Crystal record: W2ZnAl (P4/mmm)

W2ZnAl was built from Mn2ZnAl (P4/mmm; itself made from MnZn by substitution) by replacing Mn by W.

PBEsol: plane-wave DFT (VASP), gave the structure
SevenNet-l3i5: machine-learned potential, relaxed for itself

Computing times, on virtual CPUs of a shared server
Method | k-points | One run
PBEsol (VASP) | 14×14×6 | 75 s on 1 CPU
SCAN (VASP) | 14×14×6 | 10 min on 1 CPU
SevenNet-l3i5 | n/a | under 1 s on 1 CPU
One run is the wall time to compute the 4-atom cell from scratch, at fixed geometry with those k-points, plus any analysis of its bands, orbitals and charges, which differs between methods.

The cell's proportions changed by 22% as it relaxed. A machine-learned potential finds that this structure, once disturbed, distorts and gains at least 24 meV per atom. The density of states is a broadened average over interpolated bands, and can be 20% or more from the value at the Fermi level itself. The Fermi velocity is from interpolated bands, which at times puts it 10 to 20% too low.

The crystal is tetragonal (P4/mmm). Its primitive cell in fractional coordinates:
a, b, c = 2.668, 2.668, 8.366 Å; α, β, γ = 90°, 90°, 90°
Al 0.5 0.5 0.5
W 0 0 0.7497
W 0 0 0.2503
Zn 0.5 0.5 0

At 0 K, SevenNet-l3i5 finds it unstable, with imaginary vibration in a supercell of 64 atoms (down to 27i cm⁻¹). In PBEsol it is unstable against its elements.

Property | PBEsol | SevenNet-l3i5
Formation energy (eV/atom) | 0.216 | 0.156
Volume per atom (Å³) | 14.88 | 15.19
Bulk modulus (GPa) | n/a | 205
Density of states at E_F (states/eV per atom) | 0.65 | n/a
Mean Fermi velocity (10⁵ m/s) | 5.4 | n/a

It has no band gap in PBEsol, and the states at the Fermi level are mainly W d.